Relaxed structures: Ti2NbAl5

One point defect at a time was put into Ti2NbAl5: Nb-on-Al antisite (site 2 of 5); Ti vacancy (next to 10 Al and 2 Ti). The perfect cell has 32 atoms. Its lattice was held, and the atoms relaxed.

A neutral Nb-on-Al antisite (site 2 of 5) in Ti2NbAl5 (Pmm2), 32-atom cell, relaxed in PBEsol (VASP):
{"group": "Fmm2", "cell": {"a": 7.997, "b": 15.521, "c": 16.232}, "sites": [["Al", "4a", 0, 0, 0.0027], ["Al", "4a", 0, 0, 0.4996], ["Al", "4a", 0, 0, 0.7484], ["Al", "8c", 0, 0.1232, 0.1224], ["Al", "8c", 0, 0.1233, 0.3785], ["Al", "8c", 0, 0.1252, 0.6224], ["Al", "8c", 0, 0.1265, 0.8789], ["Al", "8c", 0, 0.2495, 0.2487], ["Al", "8c", 0, 0.2497, 0.0012], ["Al", "16e", 0.248, 0.1247, 0.2485], ["Nb", "4a", 0, 0, 0.2507], ["Nb", "8b", 0.25, 0.25, 0.3676], ["Nb", "8d", 0.2454, 0, 0.8694], ["Ti", "8b", 0.25, 0.25, 0.1318], ["Ti", "8d", 0.2482, 0, 0.1301], ["Ti", "16e", 0.2492, 0.1254, 0.5006]]}

A neutral Ti vacancy (next to 10 Al and 2 Ti) in Ti2NbAl5 (Pmm2), 32-atom cell, relaxed in PBEsol (VASP):
{"group": "Fmm2", "cell": {"a": 7.997, "b": 15.521, "c": 16.232}, "sites": [["Al", "8b", 0.25, 0.25, 0.2525], ["Al", "8b", 0.25, 0.25, 0.4985], ["Al", "8c", 0, 0.1213, 0.4936], ["Al", "8c", 0, 0.1241, 0.9989], ["Al", "8d", 0.2481, 0, 0.4971], ["Al", "8d", 0.2489, 0, 0.7498], ["Al", "16e", 0.2488, 0.125, 0.6301], ["Al", "16e", 0.2488, 0.1236, 0.3724], ["Nb", "4a", 0, 0, 0.1202], ["Nb", "4a", 0, 0, 0.6158], ["Nb", "8c", 0, 0.2492, 0.1167], ["Ti", "4a", 0, 0, 0.8835], ["Ti", "8c", 0, 0.1257, 0.7522], ["Ti", "8c", 0, 0.127, 0.251], ["Ti", "8c", 0, 0.2498, 0.3835]]}
